Relaxed structures: V6MnCo

One point defect at a time was put into V6MnCo: Co vacancy; Mn-on-Co antisite; H interstitial. The perfect cell has 32 atoms. Its lattice was held, and the atoms relaxed.

V6MnCo (P4/mmm), relaxed in r2SCAN:
{"group": "P4/mmm", "cell": {"a": 4.107, "c": 5.804}, "sites": [["Co", "1c", 0.5, 0.5, 0], ["Mn", "1b", 0, 0, 0.5], ["V", "1a", 0, 0, 0], ["V", "1d", 0.5, 0.5, 0.5], ["V", "4i", 0, 0.5, 0.2529]]}

V6MnCo (P4/mmm), relaxed in PBEsol:
{"group": "P4/mmm", "cell": {"a": 4.082, "c": 5.769}, "sites": [["Co", "1c", 0.5, 0.5, 0], ["Mn", "1b", 0, 0, 0.5], ["V", "1a", 0, 0, 0], ["V", "1d", 0.5, 0.5, 0.5], ["V", "4i", 0, 0.5, 0.2528]]}

V6MnCo (P4/mmm), relaxed in r2SCAN+rVV10:
{"group": "P4/mmm", "cell": {"a": 4.097, "c": 5.79}, "sites": [["Co", "1c", 0.5, 0.5, 0], ["Mn", "1b", 0, 0, 0.5], ["V", "1a", 0, 0, 0], ["V", "1d", 0.5, 0.5, 0.5], ["V", "4i", 0, 0.5, 0.2528]]}

A neutral Co vacancy in V6MnCo (P4/mmm), 32-atom cell, relaxed in r2SCAN:
{"group": "I4/mmm", "cell": {"a": 8.215, "c": 11.609}, "sites": [["Co", "2a", 0, 0, 0], ["Co", "4c", 0, 0.5, 0], ["Mn", "8f", 0.25, 0.25, 0.25], ["V", "4d", 0, 0.5, 0.25], ["V", "4e", 0, 0, 0.2466], ["V", "8h", 0.2461, 0.2461, 0], ["V", "16n", 0, 0.2435, 0.3766], ["V", "16n", 0, 0.2521, 0.1273]]}

A neutral Co vacancy in V6MnCo (P4/mmm), 32-atom cell, relaxed in PBEsol:
{"group": "I4/mmm", "cell": {"a": 8.163, "c": 11.539}, "sites": [["Co", "2a", 0, 0, 0], ["Co", "4c", 0, 0.5, 0], ["Mn", "8f", 0.25, 0.25, 0.25], ["V", "4d", 0, 0.5, 0.25], ["V", "4e", 0, 0, 0.2469], ["V", "8h", 0.2465, 0.2465, 0], ["V", "16n", 0, 0.2441, 0.3763], ["V", "16n", 0, 0.2517, 0.1271]]}

A neutral Co vacancy in V6MnCo (P4/mmm), 32-atom cell, relaxed in r2SCAN+rVV10:
{"group": "I4/mmm", "cell": {"a": 8.194, "c": 11.579}, "sites": [["Co", "2a", 0, 0, 0], ["Co", "4c", 0, 0.5, 0], ["Mn", "8f", 0.25, 0.25, 0.25], ["V", "4d", 0, 0.5, 0.25], ["V", "4e", 0, 0, 0.2466], ["V", "8h", 0.2461, 0.2461, 0], ["V", "16n", 0, 0.2434, 0.3767], ["V", "16n", 0, 0.2521, 0.1273]]}

A neutral Mn-on-Co antisite in V6MnCo (P4/mmm), 32-atom cell, relaxed in r2SCAN:
{"group": "I4/mmm", "cell": {"a": 8.215, "c": 11.609}, "sites": [["Co", "2a", 0, 0, 0], ["Co", "4c", 0, 0.5, 0], ["Mn", "2b", 0, 0, 0.5], ["Mn", "8f", 0.25, 0.25, 0.25], ["V", "4d", 0, 0.5, 0.25], ["V", "4e", 0, 0, 0.2491], ["V", "8h", 0.2493, 0.2493, 0], ["V", "16n", 0, 0.2485, 0.3744], ["V", "16n", 0, 0.2499, 0.1265]]}

A neutral Mn-on-Co antisite in V6MnCo (P4/mmm), 32-atom cell, relaxed in PBEsol:
{"group": "I4/mmm", "cell": {"a": 8.163, "c": 11.539}, "sites": [["Co", "2a", 0, 0, 0], ["Co", "4c", 0, 0.5, 0], ["Mn", "2b", 0, 0, 0.5], ["Mn", "8f", 0.25, 0.25, 0.25], ["V", "4d", 0, 0.5, 0.25], ["V", "4e", 0, 0, 0.2492], ["V", "8h", 0.2494, 0.2494, 0], ["V", "16n", 0, 0.2486, 0.3743], ["V", "16n", 0, 0.2498, 0.1264]]}

A neutral Mn-on-Co antisite in V6MnCo (P4/mmm), 32-atom cell, relaxed in r2SCAN+rVV10:
{"group": "I4/mmm", "cell": {"a": 8.194, "c": 11.579}, "sites": [["Co", "2a", 0, 0, 0], ["Co", "4c", 0, 0.5, 0], ["Mn", "2b", 0, 0, 0.5], ["Mn", "8f", 0.25, 0.25, 0.25], ["V", "4d", 0, 0.5, 0.25], ["V", "4e", 0, 0, 0.2491], ["V", "8h", 0.2493, 0.2493, 0], ["V", "16n", 0, 0.2485, 0.3744], ["V", "16n", 0, 0.2499, 0.1264]]}

A neutral H interstitial in V6MnCo (P4/mmm), 32-atom cell, relaxed in r2SCAN:
33
Lattice="4.1074 4.1074 5.8043 -4.1074 4.1074 -5.8043 -4.1074 -4.1074 5.8043" pbc="T T T"
V -6.155 2.057 -2.9
Mn -4.098 4.113 -2.91
V -4.074 2.079 -1.513
V -2.041 4.112 -1.466
H -4.811 1.502 0
Co -2.027 2.052 0
V -4.104 4.11 0
V 0 4.111 0
Co -2.048 6.154 0
V -6.159 -0.007 1.48
V -2.044 -0.005 1.47
V -4.074 2.079 1.513
V -0.003 2.055 1.47
V -2.041 4.112 1.466
V 0.008 6.164 1.46
V -6.149 -2.048 2.897
Mn -4.098 0.003 2.909
V -6.155 2.057 2.9
V -2.041 2.059 2.907
Mn -4.098 4.113 2.91
Mn 0.01 4.11 2.895
V -4.111 -2.052 4.334
V -2.056 0.012 4.331
V 0.01 2.039 4.327
V -4.1 2.057 4.345
V -2.052 4.101 4.324
V 2.063 4.102 4.335
Co -2.153 -2.013 5.804
Co -2.044 2.05 5.804
V -4.102 4.104 5.804
V 0.037 4.053 5.804
V -2.056 0.012 7.278
V 0.01 2.039 7.282

A neutral H interstitial in V6MnCo (P4/mmm), 32-atom cell, relaxed in PBEsol:
33
Lattice="4.0815 4.0815 5.7693 -4.0815 4.0815 -5.7693 -4.0815 -4.0815 5.7693" pbc="T T T"
V -6.115 2.045 -2.883
Mn -4.073 4.089 -2.893
V -4.05 2.066 -1.501
V -2.028 4.086 -1.458
H -4.786 1.476 0
Co -2.017 2.039 0
V -4.078 4.083 0
V -0.001 4.086 0
Co -2.034 6.114 0
V -6.118 -0.003 1.467
V -2.03 -0.006 1.461
V -0.006 2.044 1.463
V -4.05 2.066 1.501
V -2.028 4.086 1.458
V 0.009 6.126 1.451
V -6.11 -2.034 2.879
Mn -4.071 0.003 2.891
V -6.115 2.045 2.883
V -2.029 2.047 2.89
Mn -4.073 4.089 2.893
Mn 0.01 4.084 2.879
V -4.087 -2.037 4.307
V -2.043 0.012 4.305
V -4.072 2.044 4.318
V 0.01 2.025 4.301
V -2.037 4.079 4.302
V 2.052 4.076 4.309
Co -2.146 -1.994 5.769
Co -2.03 2.038 5.769
V 0.044 4.017 5.769
V -4.076 4.08 5.769
V -2.043 0.012 7.234
V 0.01 2.025 7.238

A neutral H interstitial in V6MnCo (P4/mmm), 32-atom cell, relaxed in r2SCAN+rVV10:
33
Lattice="4.0971 4.0971 5.7897 -4.0971 4.0971 -5.7897 -4.0971 -4.0971 5.7897" pbc="T T T"
V -6.139 2.052 -2.893
Mn -4.088 4.103 -2.903
V -4.064 2.074 -1.509
V -2.036 4.102 -1.462
H -4.799 1.496 0
Co -2.023 2.047 0
V -4.094 4.099 0
V 0 4.101 0
Co -2.043 6.138 0
V -6.143 -0.006 1.475
V -2.039 -0.005 1.466
V -4.064 2.074 1.509
V -0.004 2.05 1.466
V -2.036 4.102 1.462
V 0.008 6.149 1.455
V -6.133 -2.043 2.89
Mn -4.088 0.003 2.901
V -6.139 2.052 2.893
V -2.036 2.054 2.9
Mn -4.088 4.103 2.903
Mn 0.01 4.1 2.888
V -4.101 -2.047 4.324
V -2.051 0.011 4.32
V 0.01 2.034 4.316
V -4.089 2.052 4.334
V -2.046 4.091 4.314
V 2.058 4.092 4.324
Co -2.148 -2.008 5.79
Co -2.039 2.045 5.79
V 0.038 4.042 5.79
V -4.092 4.094 5.79
V -2.051 0.011 7.259
V 0.01 2.034 7.263
